Crystal record: Hf4Zr2TiNbC8 (I4/mmm)

This crystal was modelled from Hf2ZrTiC4 (P4/mmm; itself made from HfC by substitution) by replacing 50% of the Ti by Nb in an ordered pattern.

PBE: plane-wave DFT, gave the structure
PET-OMAD-S: machine-learned potential, relaxed for itself

Computing times, on virtual CPUs of a shared Intel Xeon (Granite Rapids) server
Method | k-points | One run
PBE | 7×7×7 | 2 min on 2 CPUs
r2SCAN+SOC | 7×7×7 | 20 min on 2 CPUs
PET-OMAD-S | n/a | under 1 s on 1 CPU
One run is the wall time to compute the 16-atom cell from scratch, at fixed geometry with those k-points, plus any analysis of its bands, orbitals and charges, which differs between methods.

The density of states is a broadened average over interpolated bands, and can be 20% or more from the value at the Fermi level itself. The formation energy's elemental references include diamond-cubic C.

Property | PBE | PET-OMAD-S
Formation energy (eV/atom) | −0.899 | −0.929
Volume per atom (Å³) | 12.25 | 11.92
Bulk modulus (GPa) | n/a | 231
Density of states within 0.4 eV of E_F (states/eV per atom) | 0.19 | n/a

It has no band gap in PBE.

At 0 K, PET-OMAD-S finds no imaginary vibration in a supercell of 64 atoms. Its PBE energy of mixing from Hf2ZrTiC4 and Hf2ZrNbC4 in the P4/mmm structure is −7 meV/atom.

The crystal is tetragonal, I4/mmm (No. 139), with a = 4.616 Å, c = 18.398 Å. Its sites are C 4d (0, 1/2, 1/4), 4e (0, 0, 0.1216), 4e (0, 0, 0.3797), 4c (0, 1/2, 0); Nb 2a (0, 0, 0); Ti 2b (0, 0, 1/2); Zr 4e (0, 0, 0.2499); Hf 8g (0, 1/2, 0.1224).